Relaxed structures: Ca2RhZnO6

Hydrostatic pressure was applied to Ca2RhZnO6. The atoms and the lattice relaxed at each pressure.

Ca2RhZnO6 (C2/m), at 2.5 GPa, spin-polarized, relaxed in r2SCAN (VASP):
{"group": "C2/m", "cell": {"a": 9.36, "b": 5.41, "c": 5.5, "beta": 125.15}, "sites": [["Ca", "4i", 0.2495, 0, 0.7345], ["O", "4i", 0.24, 0.5, 0.8377], ["O", "8j", 0.0549, 0.2537, 0.3143], ["Rh", "2d", 0, 0.5, 0.5], ["Zn", "2a", 0, 0, 0]]}

Ca2RhZnO6 (C2/m), at 2.5 GPa, spin-polarized, relaxed in PBEsol (VASP):
{"group": "C2/m", "cell": {"a": 9.302, "b": 5.381, "c": 5.48, "beta": 125.03}, "sites": [["Ca", "4i", 0.2492, 0, 0.7326], ["O", "4i", 0.2393, 0.5, 0.8411], ["O", "8j", 0.0579, 0.2526, 0.317], ["Rh", "2d", 0, 0.5, 0.5], ["Zn", "2a", 0, 0, 0]]}

Ca2RhZnO6 (C2/m), at 5 GPa, spin-polarized, relaxed in r2SCAN (VASP):
{"group": "C2/m", "cell": {"a": 9.313, "b": 5.377, "c": 5.484, "beta": 125.24}, "sites": [["Ca", "4i", 0.2497, 0, 0.7356], ["O", "4i", 0.2408, 0.5, 0.8388], ["O", "8j", 0.0549, 0.2533, 0.3141], ["Rh", "2d", 0, 0.5, 0.5], ["Zn", "2a", 0, 0, 0]]}

Ca2RhZnO6 (C2/m), at 5 GPa, spin-polarized, relaxed in PBEsol (VASP):
{"group": "C2/m", "cell": {"a": 9.253, "b": 5.346, "c": 5.467, "beta": 125.16}, "sites": [["Ca", "4i", 0.2494, 0, 0.7339], ["O", "4i", 0.2402, 0.5, 0.8422], ["O", "8j", 0.0579, 0.2521, 0.3168], ["Rh", "2d", 0, 0.5, 0.5], ["Zn", "2a", 0, 0, 0]]}

Ca2RhZnO6 (C2/m), at 10 GPa, spin-polarized, relaxed in r2SCAN (VASP) (doubtful: two programs disagree under PBEsol):
{"group": "C2/m", "cell": {"a": 9.229, "b": 5.318, "c": 5.455, "beta": 125.43}, "sites": [["Ca", "4i", 0.2499, 0.5, 0.2624], ["O", "4i", 0.2421, 0.5, 0.8407], ["O", "8j", 0.055, 0.2526, 0.3138], ["Rh", "2d", 0, 0.5, 0.5], ["Zn", "2a", 0, 0, 0]]}

Ca2RhZnO6 (C2/m), at 10 GPa, spin-polarized, relaxed in PBEsol (VASP) (doubtful: two programs disagree under PBEsol):
{"group": "C2/m", "cell": {"a": 9.169, "b": 5.282, "c": 5.442, "beta": 125.36}, "sites": [["Ca", "4i", 0.2498, 0, 0.7362], ["O", "4i", 0.2416, 0.5, 0.844], ["O", "8j", 0.0581, 0.2512, 0.3165], ["Rh", "2d", 0, 0.5, 0.5], ["Zn", "2a", 0, 0, 0]]}
